Relaxed structures: UAs

Films of UAs with (110) faces were cut to different thicknesses. Each has the bulk's composition, and bare surfaces. The in-plane lattice was held at the bulk's, and all atoms relaxed.

The (110) surface of UAs (Pm-3m), 7.3 Å film, spin-polarized, relaxed in PBEsol:
6
Lattice="3.4481 0 0 0 4.8764 0 0 0 17.8763" pbc="T T F"
As 0 2.438 6.382
U 1.724 0 6.661
As 0 0 8.938
U 1.724 2.438 8.938
U 1.724 0 11.215
As 0 2.438 11.495

The (110) surface of UAs (Pm-3m), 9.8 Å film, spin-polarized, relaxed in PBEsol:
8
Lattice="3.4481 0 0 0 4.8764 0 0 0 20.3145" pbc="T T F"
As 0 2.438 6.387
U 1.724 0 6.685
U 1.724 2.438 8.904
As 0 0 8.979
As 0 2.438 11.336
U 1.724 0 11.411
U 1.724 2.438 13.629
As 0 0 13.928

The (110) surface of UAs (Pm-3m), 12.2 Å film, spin-polarized, relaxed in PBEsol:
10
Lattice="3.4481 0 0 0 4.8764 0 0 0 22.7527" pbc="T T F"
As 0 2.438 6.386
U 1.724 0 6.679
U 1.724 2.438 8.918
As 0 0 8.972
U 1.724 0 11.376
As 0 2.438 11.376
As 0 0 13.781
U 1.724 2.438 13.835
U 1.724 0 16.074
As 0 2.438 16.367

The (110) surface of UAs (Pm-3m), 14.6 Å film, spin-polarized, relaxed in PBEsol:
12
Lattice="3.4481 0 0 0 4.8764 0 0 0 25.1909" pbc="T T F"
As 0 2.438 6.384
U 1.724 0 6.678
U 1.724 2.438 8.915
As 0 0 8.974
U 1.724 0 11.392
As 0 2.438 11.37
As 0 0 13.821
U 1.724 2.438 13.799
As 0 2.438 16.216
U 1.724 0 16.276
U 1.724 2.438 18.513
As 0 0 18.807
